Relaxed structures: CrOCl

One point defect at a time was put into a sheet of CrOCl: Cr vacancy; Cl vacancy. The perfect cell has 24 atoms. Its lattice was held, and the atoms relaxed.

A neutral Cl vacancy in a sheet of CrOCl, 24-atom cell, spin-polarized, relaxed in PBEsol (GPAW):
23
Lattice="-3.8397 6.3261 0 -3.8397 -6.3261 0 0 0 18.0736" pbc="T T F"
Cl -3.842 -4.741 6.511
Cl -3.838 -1.585 6.511
Cl -3.838 1.585 6.511
Cl -3.842 4.741 6.511
Cr -3.84 -3.163 8.198
Cr -3.819 0 8.186
Cr -0.02 0 8.186
Cr -3.84 3.163 8.198
O -1.92 -3.115 8.622
O -5.76 0 8.605
O -1.92 3.115 8.622
O -1.92 0 8.656
O -3.839 -4.759 9.449
O -3.841 -1.567 9.449
O -3.841 1.567 9.449
O -3.839 4.759 9.449
Cr -5.76 -1.542 9.828
Cr -5.76 1.542 9.828
Cr -1.92 -1.592 9.905
Cr -1.92 1.592 9.905
Cl -5.76 -3.072 11.565
Cl -1.92 0 11.596
Cl -5.76 3.072 11.565
